Crystal record: Ca2Si2As3Br3 (Cm)

The starting structure is that of Bi2Se3 (R-3m), with Se replaced by equal parts of As and Br and Bi replaced by equal parts of Ca and Si in one ordered arrangement.

How was it computed?
PBEsol: plane-wave DFT (VASP), gave the structure
PET-OMAD-S: machine-learned potential, relaxed for itself

Computing times, on virtual CPUs of a shared server
Method | k-points | One run
PBEsol (VASP) | 6×4×6 | 5.8 min on 1 CPU
PET-OMAD-S | n/a | under 1 s on 1 CPU
One run is the wall time to compute the 10-atom cell from scratch, at fixed geometry with those k-points, plus any analysis of its bands, orbitals and charges, which differs between methods.

The formation energy's elemental references include the Br2 molecule.

Where are the atoms?
The crystal is monoclinic, Cm (No. 8), with a = 18.775 Å, b = 4.077 Å, c = 7.085 Å, β = 98.5°. Its sites are Si 2a (0.8637, 0, 0.741), 2a (0.1204, 0, 0.334); Ca 2a (0.5835, 0, 0.845), 2a (0.4103, 0, 0.151); As 2a (0.9743, 0, 0.930), 2a (0.2971, 0, 0.798), 2a (0.1714, 0, 0.673); Br 2a (0.5280, 0, 0.448), 2a (0.8618, 0, 0.393), 2a (0.6895, 0, 0.188).

What does the calculation predict?
Property | Method and value
Formation energy (eV/atom) | PBEsol gives −0.690, PET-OMAD-S gives −0.702
Volume per atom (Å³) | PBEsol gives 26.82, PET-OMAD-S gives 26.79
Highest TO phonon at Γ (cm⁻¹) | PBEsol gives 391, PET-OMAD-S gives 402

It has no band gap in PBEsol.

What is known of its stability?
At 0 K, PBEsol finds it unstable, with imaginary vibration at the zone centre (down to 57i cm⁻¹).